Relaxed structures: GdB3O6

In GdB3O6, every Gd atom was replaced by Sm or Tb. Each began in the structure of GdB3O6, and the atoms and the lattice relaxed within its symmetry.

GdB3O6 (C2/c), spin-polarized, relaxed in PBEsol (VASP):
{"group": "C2/c", "cell": {"a": 9.644, "b": 8.012, "c": 6.21, "beta": 125.96}, "sites": [["B", "4e", 0, 0.2194, 0.75], ["B", "8f", 0.2246, 0.4362, 0.0889], ["Gd", "4e", 0, 0.201, 0.25], ["O", "8f", 0.1013, 0.3124, 0.9965], ["O", "8f", 0.1046, 0.1086, 0.706], ["O", "8f", 0.1995, 0.4064, 0.5031]]}

GdB3O6 (C2/c), spin-polarized, relaxed in TPSS (VASP):
{"group": "C2/c", "cell": {"a": 9.737, "b": 8.066, "c": 6.277, "beta": 126.24}, "sites": [["B", "4e", 0, 0.2207, 0.75], ["B", "8f", 0.2255, 0.4358, 0.0887], ["Gd", "4e", 0, 0.2017, 0.25], ["O", "8f", 0.1015, 0.3135, 0.9961], ["O", "8f", 0.1043, 0.1102, 0.7066], ["O", "8f", 0.2013, 0.4072, 0.5052]]}

SmB3O6 (C2/c), spin-polarized, relaxed in PBEsol (VASP):
{"group": "C2/c", "cell": {"a": 10.022, "b": 8.331, "c": 6.205, "beta": 128.19}, "sites": [["B", "4e", 0, 0.2494, 0.75], ["B", "8f", 0.2495, 0.433, 0.1128], ["O", "8f", 0.0993, 0.1502, 0.7004], ["O", "8f", 0.0993, 0.3483, 0.9981], ["O", "8f", 0.249, 0.4123, 0.5507], ["Sm", "4e", 0, 0.2491, 0.25]]}
